Relaxed structures: RhPt2Al3

The outermost plane of Al on both faces of a (110) film of RhPt2Al3 was replaced by Ti, Cu or Ru. The film has 24 atoms in its cell. They relaxed, at the in-plane lattice that an earlier step gave it.

A (110) film of RhPt2Al3, about 8 Å thick, relaxed in PBEsol:
24
Lattice="9.8654 0 0 0 4.1174 0 0 0 19.1765" pbc="T T F"
Al 1.616 0 6.388
Al 4.933 0 6.44
Al 8.25 0 6.388
Rh 0 2.059 6.517
Pt 3.245 2.059 6.643
Pt 6.62 2.059 6.643
Al 1.509 2.059 8.503
Al 4.933 2.059 8.536
Al 8.357 2.059 8.503
Rh 0 0 8.566
Pt 3.197 0 8.633
Pt 6.668 0 8.633
Pt 3.197 2.059 10.543
Pt 6.668 2.059 10.543
Al 4.933 0 10.641
Rh 0 2.059 10.611
Al 1.509 0 10.673
Al 8.357 0 10.673
Pt 3.245 0 12.533
Pt 6.62 0 12.533
Rh 0 0 12.66
Al 4.933 2.059 12.736
Al 1.616 2.059 12.789
Al 8.25 2.059 12.789

A (110) film of RhPt2Al3, about 8 Å thick, with Ti for the outermost Al, relaxed in PBEsol:
24
Lattice="9.8654 0 0 0 4.1174 0 0 0 19.4013" pbc="T T F"
Ti 1.564 0 6.417
Ti 8.301 0 6.417
Ti 4.933 0 6.46
Rh 0 2.059 6.668
Pt 3.263 2.059 6.732
Pt 6.602 2.059 6.732
Rh 0 0 8.626
Pt 3.203 0 8.669
Pt 6.663 0 8.669
Al 1.55 2.059 8.654
Al 4.933 2.059 8.685
Al 8.315 2.059 8.654
Al 1.55 0 10.748
Al 4.933 0 10.716
Al 8.315 0 10.748
Pt 3.203 2.059 10.733
Pt 6.663 2.059 10.733
Rh 0 2.059 10.775
Rh 0 0 12.733
Pt 3.263 0 12.669
Pt 6.602 0 12.669
Ti 4.933 2.059 12.941
Ti 1.564 2.059 12.984
Ti 8.301 2.059 12.984

A (110) film of RhPt2Al3, about 8 Å thick, with Cu for the outermost Al, relaxed in PBEsol:
24
Lattice="9.8654 0 0 0 4.1174 0 0 0 19.4013" pbc="T T F"
Cu 1.611 0 6.655
Cu 4.933 0 6.683
Cu 8.255 0 6.655
Rh 0 2.059 6.761
Pt 3.194 2.059 6.838
Pt 6.672 2.059 6.838
Al 4.933 2.059 8.616
Rh 0 0 8.697
Pt 3.266 0 8.745
Pt 6.6 0 8.745
Al 1.527 2.059 8.668
Al 8.338 2.059 8.668
Al 1.527 0 10.733
Al 8.338 0 10.733
Rh 0 2.059 10.705
Pt 3.266 2.059 10.656
Pt 6.6 2.059 10.656
Al 4.933 0 10.785
Rh 0 0 12.64
Pt 3.194 0 12.563
Pt 6.672 0 12.563
Cu 1.611 2.059 12.746
Cu 4.933 2.059 12.718
Cu 8.255 2.059 12.746

A (110) film of RhPt2Al3, about 8 Å thick, with Ru for the outermost Al, spin-polarized, relaxed in PBEsol:
24
Lattice="9.8654 0 0 0 4.1174 0 0 0 19.4013" pbc="T T F"
Ru 1.265 0 6.273
Ru 8.6 0 6.273
Ru 4.933 0 6.666
Rh 0 2.059 6.839
Pt 2.998 2.059 6.759
Pt 6.868 2.059 6.759
Al 4.933 2.059 8.482
Rh 0 0 8.663
Pt 3.199 0 8.683
Pt 6.666 0 8.683
Al 1.573 2.059 8.734
Al 8.292 2.059 8.734
Al 1.573 0 10.667
Al 8.292 0 10.667
Rh 0 2.059 10.738
Pt 3.199 2.059 10.718
Pt 6.666 2.059 10.718
Al 4.933 0 10.919
Rh 0 0 12.562
Pt 2.998 0 12.642
Pt 6.868 0 12.642
Ru 4.933 2.059 12.736
Ru 1.265 2.059 13.128
Ru 8.6 2.059 13.128
